Computed properties of Ga2InNSb2 (Imm2)

Ga2InNSb2 was derived from Ga2AlPSb2 (Imm2; itself made from GaSb by substitution) by replacing P by N, then replacing Al by In.

We optimised the atoms and lattice with plane-wave r2SCAN in our DFT code, keeping the symmetry. For comparison we relaxed it with the hybrid HSE06 (our DFT code), PBEsol (our DFT code) and the machine-learned potential PET-MAD-S 1.6.

Computing times, on virtual CPUs of a shared AMD EPYC server
Method | k-points | One run
r2SCAN (our DFT code) | 10×10×10 | 2.8 min on 1 CPU
PBEsol (our DFT code) | 10×10×10 | 1.7 min on 1 CPU
r2SCAN+SOC (our DFT code) | 10×10×10 | 3.1 min on 2 CPUs
mBEEF (VASP) | 10×10×10 | not given
HSE06 (our DFT code) | 8×8×8 | 74 s on 8 CPUs
PET-MAD-S 1.6 | n/a | under 1 s on 1 CPU
One run is the wall time to compute the 6-atom cell from scratch, at fixed geometry with those k-points, plus any analysis of its bands, orbitals and charges, which differs between methods.

HSE06 tends to make a metal's bands too wide and its moments too large, so a GGA is often nearer to measurement. The density of states is a broadened average over interpolated bands, and can be 20% or more from the value at the Fermi level itself.

The crystal is orthorhombic (Imm2). Its primitive cell in POSCAR format:
Ga2InNSb2
1.0
-4.092 0 0
0 0 -5.6943
2.046 -6.0462 -2.8472
In N Ga Sb
1 1 2 2
Direct
0 0.0794 0
0.5 0.2723 0
0.3661 0.5939 0.7321
0.6339 0.326 0.2679
0.8297 0.9095 0.6593
0.1703 0.5688 0.3407

Property | Method and value
Formation energy (eV/atom) | r2SCAN gives −0.121, HSE06 gives −0.074, PBEsol gives −0.036, PET-MAD-S 1.6 gives −0.121
Volume per atom (Å³) | r2SCAN gives 23.48, HSE06 gives 23.40, PBEsol gives 23.19, PET-MAD-S 1.6 gives 23.47
Bulk modulus (GPa) | HSE06 gives 70, PBEsol gives 67, PET-MAD-S 1.6 gives 64
Density of states at E_F (states/eV per atom) | r2SCAN gives 0.06, HSE06 gives 0.03, PBEsol gives 0.09
Shear modulus (GPa) | HSE06 gives 38, PBEsol gives 33, PET-MAD-S 1.6 gives 33
Debye temperature from elasticity (K) | HSE06 gives 291, PBEsol gives 270, PET-MAD-S 1.6 gives 272

It has no band gap in r2SCAN. It has none in HSE06 either.

At 0 K, r2SCAN finds no imaginary vibration at the zone centre.